Crystal record: AuPd2In (I4/mmm)

This crystal was modelled from AuAg2In (Immm) by replacing Ag by Pd.

We optimised the atoms and lattice with plane-wave r2SCAN in our DFT code, keeping the symmetry. For comparison we relaxed it with PBEsol (our DFT code).

Computing times, on virtual CPUs of a shared AMD EPYC server
Method | k-points | One run
r2SCAN (our DFT code) | 13×13×13 | 70 s on 1 CPU
PBEsol (our DFT code) | 13×13×13 | 42 s on 1 CPU
mBEEF (VASP) | 13×13×13 | not given
r2SCAN+D3(BJ)-ATM (our DFT code) | 13×13×13 | 34 s on 1 CPU
HSE06 (our DFT code) | 11×11×11 | 49 s on 8 CPUs
One run is the wall time to compute the 4-atom cell from scratch, at fixed geometry with those k-points, plus any analysis of its bands, orbitals and charges, which differs between methods.

The plasma energy is the unscreened one, from the bands' slopes on the Fermi surface, which was sampled on a fine grid of its own, and not on the k-mesh. It is not the plasmon's energy, which is shifted by transitions between bands. Among metals that have been measured, Drude fits to optical data mostly come within 10% of such values for simple and noble metals. They are up to about 40% lower for transition metals and their compounds, and lower still for strongly correlated ones. The mean over directions is a root mean square. Spin-orbit coupling can matter with Au: in tests on metals with 5d elements, it lowered the plasma energy by 5% typically and 17% at most. The resistivity is only the part that phonons cause in a perfect, ordered crystal, by the Boltzmann equation with harmonic phonons and no thermal expansion. In tests, half of 74 compounds measured 1.1 to 2 times r2SCAN's value, or 1.2 to 2.1 times PBEsol's, in part from their defects. A quarter measured more, carbides often several times as much, and a few about a third less than was computed. Spin-orbit coupling is left out, and can matter with Au: in tests with Ta, W, Re, Ir and Pt, leaving it out put the resistivity 4 to 36% low. The mean over directions is the inverse of the mean conductivity, and is near a polycrystal's value.

The crystal is tetragonal (I4/mmm). Its primitive cell in extended XYZ format, in Å:
4
Lattice="-2.0958 2.0958 3.7928 2.0958 -2.0958 3.7928 2.0958 2.0958 -3.7928" pbc="T T T"
Pd 0 0 1.896
Pd 0 0 5.689
In 0 2.096 0
Au 2.096 0 0

At 0 K, r2SCAN finds no imaginary vibration in a supercell of 500 atoms.

Formation energy (eV/atom): r2SCAN gives −0.472, PBEsol gives −0.442
Volume per atom (Å³): r2SCAN gives 16.66, PBEsol gives 16.28
Resistivity from phonons at 300 K (mean over directions), in μΩ cm: r2SCAN gives 4.22, PBEsol gives 4.05
Drude plasma energy (mean over directions), in eV: r2SCAN gives 6.73, PBEsol gives 6.59

It has no band gap in r2SCAN. It has none in HSE06 either.